Computed properties of TiMoNi3Al3 (R3m)

This crystal was derived from TiWNi3Al3 (Cm; itself made from NbAl3 by substitution) by replacing W by Mo.

How was it computed?
The geometry is from PBEsol (VASP, 450 eV cutoff) under symmetry constraints. Values from the machine-learned potential PET-OMat-S follow a separate relaxation.

Computing times, on virtual CPUs of a shared server
Method | k-points | One run
PBEsol (VASP) | 10×10×10 | 2.2 min on 6 CPUs
PET-OMat-S | n/a | 1.4 s on 1 CPU
One run is the wall time to compute the 8-atom cell from scratch, at fixed geometry with those k-points, plus any analysis of its bands, orbitals and charges, which differs between methods.

The density of states is a broadened average over interpolated bands, and can be 20% or more from the value at the Fermi level itself. The properties listed below are for a state with no moment on Ni.

Where are the atoms?
data_TiMoNi3Al3
_symmetry_space_group_name_H-M 'R3m'
_symmetry_Int_Tables_number 160
_cell_length_a 4.134
_cell_length_b 4.134
_cell_length_c 21.21
_cell_angle_alpha 90
_cell_angle_beta 90
_cell_angle_gamma 120
loop_
_atom_site_label
_atom_site_fract_x
_atom_site_fract_y
_atom_site_fract_z
Al1 0 0 0.1191
Al2 0 0 0.3825
Al3 0 0 0.2493
Ti1 0 0 0.9832
Ni1 0 0 0.7508
Ni2 0 0 0.6363
Ni3 0 0 0.8661
Mo1 0 0 0.5127

What is known of its stability?
At 0 K, PET-OMat-S finds no imaginary vibration in a supercell of 32 atoms.

What does the calculation predict?
Property | Method and value
Formation energy (eV/atom) | PBEsol gives −0.370, PET-OMat-S gives −0.344
Volume per atom (Å³) | PBEsol gives 13.08, PET-OMat-S gives 13.43
Bulk modulus (GPa) | PET-OMat-S gives 151
Density of states at E_F (states/eV per atom) | PBEsol gives 0.51

It has no band gap in PBEsol, and the states at the Fermi level are mainly Ni d and Mo d.